Relaxed structures: Ta2Pt2AlIn

In Ta2Pt2AlIn, every Pt atom was replaced by Ni or Pd. Each began in the structure of Ta2Pt2AlIn, and the atoms and the lattice relaxed within its symmetry.

Ta2Pt2AlIn (P-4m2), relaxed in LDA (our DFT code):
{"group": "P-4m2", "cell": {"a": 4.28, "c": 6.071}, "sites": [["Al", "1b", 0.5, 0.5, 0], ["In", "1d", 0, 0, 0.5], ["Pt", "2g", 0, 0.5, 0.2376], ["Ta", "1a", 0, 0, 0], ["Ta", "1c", 0.5, 0.5, 0.5]]}

Ta2Pt2AlIn (P-4m2), relaxed in r2SCAN+rVV10 (our DFT code):
{"group": "P-4m2", "cell": {"a": 4.318, "c": 6.124}, "sites": [["Al", "1b", 0.5, 0.5, 0], ["In", "1d", 0, 0, 0.5], ["Pt", "2g", 0, 0.5, 0.2376], ["Ta", "1a", 0, 0, 0], ["Ta", "1c", 0.5, 0.5, 0.5]]}

Ta2Pt2AlIn (P-4m2), relaxed in MS1 (VASP):
{"group": "P-4m2", "cell": {"a": 4.31, "c": 6.112}, "sites": [["Al", "1b", 0.5, 0.5, 0], ["In", "1d", 0, 0, 0.5], ["Pt", "2g", 0, 0.5, 0.2379], ["Ta", "1a", 0, 0, 0], ["Ta", "1c", 0.5, 0.5, 0.5]]}

Ta2Pt2AlIn (P-4m2), relaxed in HISS (our DFT code):
{"group": "P-4m2", "cell": {"a": 4.31, "c": 6.111}, "sites": [["Al", "1b", 0.5, 0.5, 0], ["In", "1d", 0, 0, 0.5], ["Pt", "2g", 0, 0.5, 0.2384], ["Ta", "1a", 0, 0, 0], ["Ta", "1c", 0.5, 0.5, 0.5]]}

Ta2Ni2AlIn (P-4m2), relaxed in PBEsol (VASP):
{"group": "P-4m2", "cell": {"a": 4.113, "c": 5.817}, "sites": [["Al", "1b", 0.5, 0.5, 0], ["In", "1d", 0, 0, 0.5], ["Ni", "2g", 0, 0.5, 0.2384], ["Ta", "1a", 0, 0, 0], ["Ta", "1c", 0.5, 0.5, 0.5]]}

Ta2Ni2AlIn (P-4m2), relaxed in r2SCAN (our DFT code):
{"group": "P-4m2", "cell": {"a": 4.13, "c": 5.845}, "sites": [["Al", "1b", 0.5, 0.5, 0], ["In", "1d", 0, 0, 0.5], ["Ni", "2g", 0, 0.5, 0.2383], ["Ta", "1a", 0, 0, 0], ["Ta", "1c", 0.5, 0.5, 0.5]]}

Ta2Ni2AlIn (P-4m2), relaxed in LDA (our DFT code):
{"group": "P-4m2", "cell": {"a": 4.076, "c": 5.766}, "sites": [["Al", "1b", 0.5, 0.5, 0], ["In", "1d", 0, 0, 0.5], ["Ni", "2g", 0, 0.5, 0.2383], ["Ta", "1a", 0, 0, 0], ["Ta", "1c", 0.5, 0.5, 0.5]]}

Ta2Ni2AlIn (P-4m2), relaxed in r2SCAN+rVV10 (our DFT code):
{"group": "P-4m2", "cell": {"a": 4.119, "c": 5.828}, "sites": [["Al", "1b", 0.5, 0.5, 0], ["In", "1d", 0, 0, 0.5], ["Ni", "2g", 0, 0.5, 0.2384], ["Ta", "1a", 0, 0, 0], ["Ta", "1c", 0.5, 0.5, 0.5]]}

Ta2Ni2AlIn (P-4m2), relaxed in MS1 (VASP):
{"group": "P-4m2", "cell": {"a": 4.111, "c": 5.821}, "sites": [["Al", "1b", 0.5, 0.5, 0], ["In", "1d", 0, 0, 0.5], ["Ni", "2g", 0, 0.5, 0.2382], ["Ta", "1a", 0, 0, 0], ["Ta", "1c", 0.5, 0.5, 0.5]]}

Ta2Ni2AlIn (P-4m2), relaxed in HISS (our DFT code):
{"group": "P-4m2", "cell": {"a": 4.108, "c": 5.812}, "sites": [["Al", "1b", 0.5, 0.5, 0], ["In", "1d", 0, 0, 0.5], ["Ni", "2g", 0, 0.5, 0.2385], ["Ta", "1a", 0, 0, 0], ["Ta", "1c", 0.5, 0.5, 0.5]]}

Ta2Pd2AlIn (P-4m2), relaxed in PBEsol (VASP):
{"group": "P-4m2", "cell": {"a": 4.291, "c": 6.078}, "sites": [["Al", "1b", 0.5, 0.5, 0], ["In", "1d", 0, 0, 0.5], ["Pd", "2g", 0, 0.5, 0.2381], ["Ta", "1a", 0, 0, 0], ["Ta", "1c", 0.5, 0.5, 0.5]]}

Ta2Pd2AlIn (P-4m2), relaxed in r2SCAN (our DFT code):
{"group": "P-4m2", "cell": {"a": 4.313, "c": 6.111}, "sites": [["Al", "1b", 0.5, 0.5, 0], ["In", "1d", 0, 0, 0.5], ["Pd", "2g", 0, 0.5, 0.238], ["Ta", "1a", 0, 0, 0], ["Ta", "1c", 0.5, 0.5, 0.5]]}

Ta2Pd2AlIn (P-4m2), relaxed in LDA (our DFT code):
{"group": "P-4m2", "cell": {"a": 4.257, "c": 6.03}, "sites": [["Al", "1b", 0.5, 0.5, 0], ["In", "1d", 0, 0, 0.5], ["Pd", "2g", 0, 0.5, 0.2381], ["Ta", "1a", 0, 0, 0], ["Ta", "1c", 0.5, 0.5, 0.5]]}

Ta2Pd2AlIn (P-4m2), relaxed in r2SCAN+rVV10 (our DFT code):
{"group": "P-4m2", "cell": {"a": 4.301, "c": 6.093}, "sites": [["Al", "1b", 0.5, 0.5, 0], ["In", "1d", 0, 0, 0.5], ["Pd", "2g", 0, 0.5, 0.2381], ["Ta", "1a", 0, 0, 0], ["Ta", "1c", 0.5, 0.5, 0.5]]}

Ta2Pd2AlIn (P-4m2), relaxed in MS1 (VASP):
{"group": "P-4m2", "cell": {"a": 4.297, "c": 6.087}, "sites": [["Al", "1b", 0.5, 0.5, 0], ["In", "1d", 0, 0, 0.5], ["Pd", "2g", 0, 0.5, 0.2381], ["Ta", "1a", 0, 0, 0], ["Ta", "1c", 0.5, 0.5, 0.5]]}

Ta2Pd2AlIn (P-4m2), relaxed in HISS (our DFT code):
{"group": "P-4m2", "cell": {"a": 4.294, "c": 6.083}, "sites": [["Al", "1b", 0.5, 0.5, 0], ["In", "1d", 0, 0, 0.5], ["Pd", "2g", 0, 0.5, 0.2384], ["Ta", "1a", 0, 0, 0], ["Ta", "1c", 0.5, 0.5, 0.5]]}

Ta2Ni2AlIn (P-4m2), held on the lattice of Ta2Pt2AlIn, relaxed in HSE06 (our DFT code):
{"group": "P-4m2", "cell": {"a": 4.322, "c": 6.129}, "sites": [["Al", "1b", 0.5, 0.5, 0], ["In", "1d", 0, 0, 0.5], ["Ni", "2g", 0, 0.5, 0.2386], ["Ta", "1a", 0, 0, 0], ["Ta", "1c", 0.5, 0.5, 0.5]]}

Ta2Ni2AlIn (P-4m2), held on the lattice of Ta2Pt2AlIn, relaxed in PBEsol (VASP):
{"group": "P-4m2", "cell": {"a": 4.309, "c": 6.112}, "sites": [["Al", "1b", 0.5, 0.5, 0], ["In", "1d", 0, 0, 0.5], ["Ni", "2g", 0, 0.5, 0.2388], ["Ta", "1a", 0, 0, 0], ["Ta", "1c", 0.5, 0.5, 0.5]]}

Ta2Ni2AlIn (P-4m2), held on the lattice of Ta2Pt2AlIn, relaxed in r2SCAN (our DFT code):
{"group": "P-4m2", "cell": {"a": 4.329, "c": 6.142}, "sites": [["Al", "1b", 0.5, 0.5, 0], ["In", "1d", 0, 0, 0.5], ["Ni", "2g", 0, 0.5, 0.2387], ["Ta", "1a", 0, 0, 0], ["Ta", "1c", 0.5, 0.5, 0.5]]}

Ta2Ni2AlIn (P-4m2), held on the lattice of Ta2Pt2AlIn, relaxed in LDA (our DFT code):
{"group": "P-4m2", "cell": {"a": 4.281, "c": 6.071}, "sites": [["Al", "1b", 0.5, 0.5, 0], ["In", "1d", 0, 0, 0.5], ["Ni", "2g", 0, 0.5, 0.2388], ["Ta", "1a", 0, 0, 0], ["Ta", "1c", 0.5, 0.5, 0.5]]}

Ta2Ni2AlIn (P-4m2), held on the lattice of Ta2Pt2AlIn, relaxed in r2SCAN+rVV10 (our DFT code):
{"group": "P-4m2", "cell": {"a": 4.318, "c": 6.124}, "sites": [["Al", "1b", 0.5, 0.5, 0], ["In", "1d", 0, 0, 0.5], ["Ni", "2g", 0, 0.5, 0.2389], ["Ta", "1a", 0, 0, 0], ["Ta", "1c", 0.5, 0.5, 0.5]]}

Ta2Ni2AlIn (P-4m2), held on the lattice of Ta2Pt2AlIn, relaxed in MS1 (VASP):
{"group": "P-4m2", "cell": {"a": 4.31, "c": 6.112}, "sites": [["Al", "1b", 0.5, 0.5, 0], ["In", "1d", 0, 0, 0.5], ["Ni", "2g", 0, 0.5, 0.2384], ["Ta", "1a", 0, 0, 0], ["Ta", "1c", 0.5, 0.5, 0.5]]}

Ta2Ni2AlIn (P-4m2), held on the lattice of Ta2Pt2AlIn, relaxed in HISS (our DFT code):
{"group": "P-4m2", "cell": {"a": 4.31, "c": 6.111}, "sites": [["Al", "1b", 0.5, 0.5, 0], ["In", "1d", 0, 0, 0.5], ["Ni", "2g", 0, 0.5, 0.2389], ["Ta", "1a", 0, 0, 0], ["Ta", "1c", 0.5, 0.5, 0.5]]}
